Trigonal NbSnSSe3 from first principles

This crystal was modelled from NbWSSe3 (P3m1; itself made from WSe2 by substitution) by replacing W by Sn.

Method
rev-vdW-DF2: plane-wave DFT (VASP), gave the structure

Computing times, on virtual CPUs of a shared server
Method | k-points | One run
rev-vdW-DF2 (VASP) | 13×13×3 | 1.9 min on 4 CPUs
One run is the wall time to compute the 6-atom cell from scratch, at fixed geometry with those k-points, plus any analysis of its bands, orbitals and charges, which differs between methods.

A machine-learned potential finds that this structure, once disturbed, distorts and gains at least 120 meV per atom. The density of states is a broadened average over interpolated bands, and can be 20% or more from the value at the Fermi level itself. The formation energy's elemental references include the S8 molecule.

Structure
The crystal is trigonal (P3m1). Its primitive cell in extended XYZ format, in Å:
6
Lattice="-1.7864 -3.0942 0 -1.7864 3.0942 0 0 0 -12.2891" pbc="T T T"
S -1.786 1.031 -1.372
Se -1.786 -1.031 -7.606
Se -1.786 1.031 -4.792
Se -1.786 -1.031 -10.875
Nb -1.786 1.031 -9.239
Sn -1.786 -1.031 -2.983

Properties
Formation energy (eV/atom): rev-vdW-DF2 gives −0.496
Volume per atom (Å³): rev-vdW-DF2 gives 22.64
Density of states at E_F (states/eV per atom): rev-vdW-DF2 gives 0.56

It has no band gap in rev-vdW-DF2, and the states at the Fermi level are mainly Nb d and Se p.